Relaxed structures: Ga9NAs8

One point defect at a time was put into Ga9NAs8: Ga vacancy (site 2 of 4); As vacancy (site 3 of 3); H interstitial. The perfect cell has 36 atoms. Its lattice was held, and the atoms relaxed.

Ga9NAs8 (P31m), relaxed in r2SCAN+D4:
{"group": "P31m", "cell": {"a": 6.749, "c": 9.553}, "sites": [["As", "2b", "1/3", "2/3", 0.2158], ["As", "3c", 0, 0.3263, 0.8867], ["As", "3c", 0, 0.6691, 0.5404], ["Ga", "1a", 0, 0, 0.0002], ["Ga", "2b", "1/3", "2/3", 0.9653], ["Ga", "3c", 0, 0.3293, 0.6315], ["Ga", "3c", 0, 0.7138, 0.2846], ["N", "1a", 0, 0, 0.2141]]}

A neutral Ga vacancy (site 2 of 4) in Ga9NAs8 (P31m), 36-atom cell, relaxed in r2SCAN:
{"group": "P3", "cell": {"a": 6.782, "c": 19.166}, "sites": [["As", "1b", "1/3", "2/3", 0.3908], ["As", "1b", "1/3", "2/3", 0.9082], ["As", "1c", "2/3", "1/3", 0.3915], ["As", "1c", "2/3", "1/3", 0.8937], ["As", "3d", 0.0023, 0.333, 0.7327], ["As", "3d", 0.039, 0.6713, 0.0502], ["As", "3d", 0.3263, 0.3261, 0.5574], ["As", "3d", 0.3301, 0.0014, 0.2261], ["Ga", "1a", 0, 0, 0.0021], ["Ga", "1a", 0, 0, 0.4995], ["Ga", "1b", "1/3", "2/3", 0.5174], ["Ga", "1c", "2/3", "1/3", 0.0203], ["Ga", "1c", "2/3", "1/3", 0.5177], ["Ga", "3d", 0.0033, 0.6688, 0.1783], ["Ga", "3d", 0.0075, 0.2923, 0.8629], ["Ga", "3d", 0.2861, 0.0014, 0.3551], ["Ga", "3d", 0.3303, 0.3294, 0.6868], ["N", "1a", 0, 0, 0.3918], ["N", "1a", 0, 0, 0.8952]]}

A neutral Ga vacancy (site 2 of 4) in Ga9NAs8 (P31m), 36-atom cell, relaxed in PBEsol:
{"group": "P3", "cell": {"a": 6.769, "c": 19.159}, "sites": [["As", "1b", "1/3", "2/3", 0.3899], ["As", "1b", "1/3", "2/3", 0.9127], ["As", "1c", "2/3", "1/3", 0.3907], ["As", "1c", "2/3", "1/3", 0.8938], ["As", "3d", 0.0026, 0.3337, 0.7339], ["As", "3d", 0.049, 0.6711, 0.0487], ["As", "3d", 0.3255, 0.3253, 0.5575], ["As", "3d", 0.3305, 0.0016, 0.2255], ["Ga", "1a", 0, 0, 0.0025], ["Ga", "1a", 0, 0, 0.4984], ["Ga", "1b", "1/3", "2/3", 0.5167], ["Ga", "1c", "2/3", "1/3", 0.0208], ["Ga", "1c", "2/3", "1/3", 0.517], ["Ga", "3d", 0.0036, 0.6685, 0.1771], ["Ga", "3d", 0.0095, 0.293, 0.8644], ["Ga", "3d", 0.2853, 0.0016, 0.3547], ["Ga", "3d", 0.3302, 0.3291, 0.687], ["N", "1a", 0, 0, 0.3914], ["N", "1a", 0, 0, 0.8958]]}

A neutral Ga vacancy (site 2 of 4) in Ga9NAs8 (P31m), 36-atom cell, relaxed in r2SCAN+D4:
{"group": "P3", "cell": {"a": 6.749, "c": 19.106}, "sites": [["As", "1b", "1/3", "2/3", 0.3907], ["As", "1b", "1/3", "2/3", 0.9088], ["As", "1c", "2/3", "1/3", 0.3914], ["As", "1c", "2/3", "1/3", 0.8937], ["As", "3d", 0.0024, 0.3332, 0.733], ["As", "3d", 0.0414, 0.6715, 0.0499], ["As", "3d", 0.326, 0.3257, 0.5575], ["As", "3d", 0.3303, 0.0015, 0.2261], ["Ga", "1a", 0, 0, 0.0022], ["Ga", "1a", 0, 0, 0.4994], ["Ga", "1b", "1/3", "2/3", 0.5174], ["Ga", "1c", "2/3", "1/3", 0.0204], ["Ga", "1c", "2/3", "1/3", 0.5176], ["Ga", "3d", 0.0035, 0.6687, 0.1781], ["Ga", "3d", 0.0078, 0.2926, 0.863], ["Ga", "3d", 0.2862, 0.0014, 0.355], ["Ga", "3d", 0.3303, 0.3294, 0.6868], ["N", "1a", 0, 0, 0.3917], ["N", "1a", 0, 0, 0.8952]]}

A neutral As vacancy (site 3 of 3) in Ga9NAs8 (P31m), 36-atom cell, relaxed in r2SCAN:
35
Lattice="6.7821 0 0 -3.3911 5.8735 0 0 0 19.1656" pbc="T T T"
Ga 3.57 1.636 0.653
Ga 0.179 4.238 0.653
As 1.129 1.989 1.11
As 4.52 3.885 1.11
Ga 4.239 0 3.051
Ga 0.927 1.919 3.542
Ga 4.318 3.954 3.542
As 5.414 1.86 4.248
As 2.023 4.013 4.248
As 2.108 0 4.355
Ga 1.845 0 6.82
Ga 5.67 1.646 6.75
Ga 2.279 4.228 6.75
N 6.676 0 7.473
As 3.273 1.98 7.465
As -0.118 3.894 7.465
Ga 6.724 0 9.539
Ga 3.35 1.97 9.887
Ga -0.041 3.904 9.887
As 4.536 0 10.657
As 1.073 1.911 10.66
As 4.464 3.963 10.66
Ga 4.631 0 13.142
Ga 1.167 1.945 13.128
Ga -2.225 3.929 13.128
As 2.322 0 13.97
As -1.052 1.961 14.054
As 2.34 3.913 14.054
Ga 2.168 0 16.42
Ga -0.826 1.717 16.543
Ga 2.565 4.156 16.543
N 0.182 0 17.099
As 3.565 1.885 17.318
As 0.174 3.988 17.318
Ga 0.427 0 19.034

A neutral As vacancy (site 3 of 3) in Ga9NAs8 (P31m), 36-atom cell, relaxed in PBEsol:
35
Lattice="6.7691 0 0 -3.3846 5.8622 0 0 0 19.1586" pbc="T T T"
Ga 3.587 1.585 0.662
Ga 0.202 4.277 0.662
As 1.145 2.006 1.103
As 4.529 3.856 1.103
Ga 4.231 0 3.033
Ga 0.92 1.913 3.531
Ga 4.304 3.949 3.531
As 5.393 1.854 4.243
As 2.008 4.008 4.243
As 2.113 0 4.351
Ga 5.656 1.638 6.742
Ga 2.272 4.224 6.742
Ga 1.834 0 6.818
N 6.659 0 7.466
As 3.261 1.978 7.456
As -0.123 3.884 7.456
Ga 6.708 0 9.524
Ga 3.342 1.967 9.881
Ga -0.042 3.896 9.881
As 4.528 0 10.654
As 1.067 1.902 10.655
As 4.451 3.96 10.655
Ga 4.627 0 13.141
Ga 1.162 1.94 13.124
Ga -2.223 3.922 13.124
As 2.32 0 13.968
As -1.052 1.962 14.058
As 2.333 3.9 14.058
Ga 2.157 0 16.42
Ga -0.824 1.71 16.548
Ga 2.561 4.152 16.548
N 0.182 0 17.094
As 3.557 1.881 17.322
As 0.172 3.981 17.322
Ga 0.418 0 19.038

A neutral As vacancy (site 3 of 3) in Ga9NAs8 (P31m), 36-atom cell, relaxed in r2SCAN+D4:
35
Lattice="6.7494 0 0 -3.3747 5.8451 0 0 0 19.1061" pbc="T T T"
Ga 3.561 1.617 0.656
Ga 0.187 4.228 0.656
As 1.125 1.98 1.107
As 4.5 3.865 1.107
Ga 4.221 0 3.019
Ga 0.923 1.91 3.531
Ga 4.297 3.935 3.531
As 5.384 1.847 4.233
As 2.009 3.998 4.233
As 2.106 0 4.34
Ga 5.641 1.638 6.725
Ga 2.266 4.208 6.725
Ga 1.838 0 6.797
N 6.643 0 7.447
As 3.256 1.972 7.439
As -0.119 3.873 7.439
Ga 6.692 0 9.505
Ga 3.334 1.96 9.855
Ga -0.041 3.885 9.855
As 4.516 0 10.625
As 1.066 1.899 10.628
As 4.441 3.946 10.628
Ga 4.61 0 13.102
Ga 1.161 1.936 13.087
Ga -2.214 3.91 13.087
As 2.311 0 13.93
As -1.047 1.953 14.015
As 2.328 3.892 14.015
Ga 2.155 0 16.372
Ga -0.823 1.711 16.495
Ga 2.552 4.134 16.495
N 0.178 0 17.048
As 3.548 1.876 17.268
As 0.173 3.969 17.268
Ga 0.411 0 18.981

A neutral H interstitial in Ga9NAs8 (P31m), 36-atom cell, spin-polarized, relaxed in r2SCAN:
37
Lattice="6.7821 0 0 -3.3911 5.8735 0 0 0 19.1656" pbc="T T T"
Ga 3.391 1.958 0.322
Ga 0 3.916 0.322
Ga 0 0 0.608
As 4.472 0 1.218
As 1.155 2.001 1.218
As -2.236 3.873 1.218
Ga 4.488 0 3.644
Ga 1.147 1.987 3.644
Ga -2.244 3.886 3.644
As 2.206 0 4.468
As -1.103 1.911 4.468
As 2.288 3.963 4.468
Ga 1.929 0 6.894
Ga -0.965 1.671 6.894
Ga 2.426 4.203 6.894
As 3.391 1.958 7.501
As 0 3.916 7.501
N 0 0 7.556
Ga 0 0 9.565
Ga 3.391 1.958 9.882
Ga 0 3.916 9.882
As 4.57 0 10.604
As 1.106 1.916 10.604
As -2.285 3.958 10.604
Ga 4.562 0 13.017
Ga 1.11 1.923 13.017
Ga -2.281 3.951 13.017
As 2.277 0 13.846
As -1.138 1.972 13.847
As 2.253 3.902 13.846
Ga 2.012 0 16.249
Ga -1.006 1.742 16.249
Ga 2.385 4.131 16.249
N 0 0 16.594
As 3.391 1.958 17.06
As 0 3.916 17.06
H -3.39 5.872 17.637

A neutral H interstitial in Ga9NAs8 (P31m), 36-atom cell, spin-polarized, relaxed in PBEsol:
37
Lattice="6.7691 0 0 -3.3846 5.8622 0 0 0 19.1586" pbc="T T T"
Ga 3.385 1.954 0.289
Ga 0 3.908 0.289
Ga -3.384 5.861 0.674
As 4.45 -0.001 1.209
As 1.16 2.008 1.209
As -2.224 3.852 1.21
Ga 1.145 1.982 3.642
Ga -2.239 3.879 3.642
Ga 1.095 5.862 3.642
As -1.101 1.907 4.468
As 2.283 3.954 4.468
As -1.181 5.862 4.468
Ga 1.921 0 6.9
Ga -0.96 1.663 6.9
Ga 2.424 4.198 6.9
As 3.385 1.954 7.484
As 0 3.908 7.484
N 0 0 7.552
Ga 0 0 9.558
Ga 3.385 1.954 9.87
Ga 0 3.908 9.87
As 4.562 0 10.598
As 1.103 1.911 10.598
As -2.281 3.951 10.598
Ga 4.556 0.001 13.01
Ga 1.106 1.917 13.01
Ga -2.279 3.947 13.01
As 2.274 0.001 13.846
As -1.138 1.971 13.846
As 2.247 3.893 13.846
Ga 2.001 0.001 16.249
Ga -1.001 1.734 16.249
Ga 2.383 4.13 16.249
N -0.001 0.001 16.623
As 3.384 1.955 17.029
As 0 3.909 17.029
H 0 0.001 17.674

A neutral H interstitial in Ga9NAs8 (P31m), 36-atom cell, spin-polarized, relaxed in r2SCAN+D4:
{"group": "P31m", "cell": {"a": 6.749, "c": 19.106}, "sites": [["As", "2b", "1/3", "2/3", 0.3913], ["As", "2b", "1/3", "2/3", 0.8901], ["As", "3c", 0, 0.3253, 0.2332], ["As", "3c", 0, 0.3359, 0.7226], ["As", "3c", 0, 0.6594, 0.0635], ["As", "3c", 0, 0.6741, 0.5533], ["Ga", "1a", 0, 0, 0.0314], ["Ga", "1a", 0, 0, 0.499], ["Ga", "2b", "1/3", "2/3", 0.0167], ["Ga", "2b", "1/3", "2/3", 0.5156], ["Ga", "3c", 0, 0.2846, 0.3596], ["Ga", "3c", 0, 0.2968, 0.8479], ["Ga", "3c", 0, 0.6616, 0.19], ["Ga", "3c", 0, 0.6728, 0.6792], ["H", "1a", 0, 0, 0.9206], ["N", "1a", 0, 0, 0.3942], ["N", "1a", 0, 0, 0.866]]}
